Ba3SrPd2Ag6Ga8 (Fmm2)

Ba3SrPd2Ag6Ga8 was built from Ba2PdAu3Ga4 (P-4m2) by replacing Au by Ag, then replacing 25% of the Ba by Sr in an ordered pattern.

We optimised the atoms and lattice with plane-wave r2SCAN in our DFT code, keeping the symmetry. For comparison we relaxed it with the hybrid HSE06 (our DFT code), PBEsol (our DFT code) and the machine-learned potential PET-MAD-S 1.6.

Computing times, on virtual CPUs of a shared AMD EPYC server
Method | k-points | One run
r2SCAN (our DFT code) | 5×5×5 | 3.7 min on 2 CPUs
r2SCAN (VASP) | 5×5×5 | not given
PBEsol (our DFT code) | 5×5×5 | 2.4 min on 2 CPUs
r2SCAN+SOC (our DFT code) | 5×5×5 | 4.1 min on 8 CPUs
HSE06 (our DFT code) | 5×5×5 | 3.9 min on 16 CPUs
PET-MAD-S 1.6 | n/a | under 1 s on 1 CPU
One run is the wall time to compute the 20-atom cell from scratch, at fixed geometry with those k-points, plus any analysis of its bands, orbitals and charges, which differs between methods.

HSE06 tends to make a metal's bands too wide and its moments too large, so a GGA is often nearer to measurement. The density of states is a broadened average over interpolated bands, and can be 20% or more from the value at the Fermi level itself.

data_Ba3SrPd2Ag6Ga8
_symmetry_space_group_name_H-M 'Fmm2'
_symmetry_Int_Tables_number 42
_cell_length_a 9.183
_cell_length_b 9.194
_cell_length_c 21.459
_cell_angle_alpha 90
_cell_angle_beta 90
_cell_angle_gamma 90
loop_
_atom_site_label
_atom_site_fract_x
_atom_site_fract_y
_atom_site_fract_z
Ga1 0 0.2773 0.4981
Ga2 0.277 0 0.4981
Ga3 0 0 0.2021
Ga4 0 0 0.6921
Ga5 0.25 0.25 0.3073
Pd1 0.2564 0 0.2521
Sr1 0 0 0.8686
Ba1 0 0 0.3787
Ba2 0.25 0.25 0.1247
Ag1 0 0.2565 0.252
Ag2 0 0 0.0783
Ag3 0 0 0.5494
Ag4 0.25 0.25 0.4331

Property | r2SCAN | HSE06 | PBEsol | PET-MAD-S 1.6
Formation energy (eV/atom) | −0.395 | −0.395 | −0.392 | −0.421
Volume per atom (Å³) | 22.65 | 23.10 | 21.80 | 22.51
Bulk modulus (GPa) | n/a | n/a | n/a | 58
Density of states within 0.4 eV of E_F (states/eV per atom) | 0.52 | 0.45 | 0.56 | n/a

It has no band gap in r2SCAN. It has none in HSE06 either.

At 0 K, PET-MAD-S 1.6 finds no imaginary vibration in a supercell of 80 atoms.